Relaxed structures: Mg6In2Ga

Films of Mg6In2Ga with (10-10) faces were cut to different thicknesses. Each has the bulk's composition, and bare surfaces. Indices refer to the conventional cell of the ordered crystal (P-62m). The in-plane lattice was held at the bulk's, and all atoms relaxed.

The (10-10) surface of Mg6In2Ga (P-62m), 6.9 Å film, relaxed in r2SCAN:
9
Lattice="8.0364 0 0 0 3.4839 0 0 0 18.1274" pbc="T T F"
In 0.018 0 6.597
Mg 5.583 1.742 6.56
Mg 2.9 0 7.145
Mg 6.214 0 9.064
Mg 0.927 1.742 9.064
Ga 3.984 1.742 9.064
Mg 2.9 0 10.983
In 0.018 0 11.531
Mg 5.583 1.742 11.567

The (10-10) surface of Mg6In2Ga (P-62m), 6.9 Å film, relaxed in PBEsol:
9
Lattice="8.0274 0 0 0 3.4692 0 0 0 18.1274" pbc="T T F"
Mg 5.567 1.735 6.548
In 0.013 0 6.612
Mg 2.903 0 7.11
Mg 6.208 0 9.064
Mg 0.958 1.735 9.064
Ga 3.965 1.735 9.064
Mg 2.903 0 11.017
In 0.013 0 11.515
Mg 5.567 1.735 11.579

The (10-10) surface of Mg6In2Ga (P-62m), 13.9 Å film, relaxed in r2SCAN:
18
Lattice="8.0364 0 0 0 3.4839 0 0 0 25.0736" pbc="T T F"
Mg 5.585 1.742 6.49
In 0.038 0 6.588
Mg 2.964 0 7.016
Mg 6.167 0 9.034
Mg 1.04 1.742 8.982
Ga 3.976 1.742 9.004
Mg 2.906 0 10.905
In 8.013 0 11.367
Mg 5.474 1.742 11.624
Mg 1.456 1.742 13.45
In 3.995 0 13.707
Mg 6.924 0 14.169
Mg 2.149 0 16.04
Mg 5.059 1.742 16.092
Ga 7.994 1.742 16.07
Mg 6.982 0 18.057
In 4.057 0 18.485
Mg 1.567 1.742 18.583

The (10-10) surface of Mg6In2Ga (P-62m), 13.9 Å film, relaxed in PBEsol:
18
Lattice="8.0274 0 0 0 3.4692 0 0 0 25.0736" pbc="T T F"
Mg 5.572 1.735 6.489
In 0.031 0 6.601
Mg 2.951 0 6.997
Mg 6.171 0 9.037
Mg 1.044 1.735 8.987
Ga 3.969 1.735 8.998
Mg 2.904 0 10.914
In 8.008 0 11.369
Mg 5.473 1.735 11.621
Mg 1.459 1.735 13.453
In 3.995 0 13.705
Mg 6.918 0 14.159
Mg 2.157 0 16.037
Mg 5.057 1.735 16.087
Ga 7.983 1.735 16.075
Mg 6.965 0 18.077
In 4.045 0 18.473
Mg 1.558 1.735 18.585

The (10-10) surface of Mg6In2Ga (P-62m), 20.8 Å film, relaxed in r2SCAN:
27
Lattice="8.0364 0 0 0 3.4839 0 0 0 32.0197" pbc="T T F"
Mg 5.6 1.742 6.479
In 0.053 0 6.582
Mg 2.974 0 7.002
Mg 6.176 0 9.017
Mg 1.05 1.742 8.971
Ga 3.985 1.742 8.988
Mg 2.916 0 10.887
In 8.017 0 11.346
Mg 5.469 1.742 11.593
Mg 1.478 1.742 13.43
In 3.998 0 13.676
Mg 6.929 0 14.129
Mg 2.157 0 16.01
Mg 5.048 1.742 16.01
Ga 8.019 1.742 16.01
Mg 6.929 0 17.891
In 3.998 0 18.343
Mg 1.478 1.742 18.589
Mg 5.469 1.742 20.427
In 8.017 0 20.674
Mg 2.916 0 21.133
Mg 6.176 0 23.003
Mg 1.05 1.742 23.049
Ga 3.985 1.742 23.032
Mg 2.974 0 25.018
In 0.053 0 25.437
Mg 5.6 1.742 25.541

The (10-10) surface of Mg6In2Ga (P-62m), 20.8 Å film, relaxed in PBEsol:
27
Lattice="8.0274 0 0 0 3.4692 0 0 0 32.0197" pbc="T T F"
Mg 5.583 1.735 6.484
In 0.043 0 6.603
Mg 2.959 0 6.99
Mg 6.177 0 9.026
Mg 1.052 1.735 8.98
Ga 3.978 1.735 8.987
Mg 2.913 0 10.898
In 8.013 0 11.349
Mg 5.468 1.735 11.595
Mg 1.476 1.735 13.437
In 3.997 0 13.676
Mg 6.919 0 14.122
Mg 2.168 0 16.01
Mg 5.047 1.735 16.01
Ga 8.013 1.735 16.01
Mg 6.919 0 17.898
In 3.997 0 18.343
Mg 1.476 1.735 18.583
Mg 5.468 1.735 20.425
In 8.013 0 20.671
Mg 2.913 0 21.121
Mg 6.177 0 22.993
Mg 1.052 1.735 23.04
Ga 3.978 1.735 23.033
Mg 2.959 0 25.03
In 0.043 0 25.417
Mg 5.583 1.735 25.536
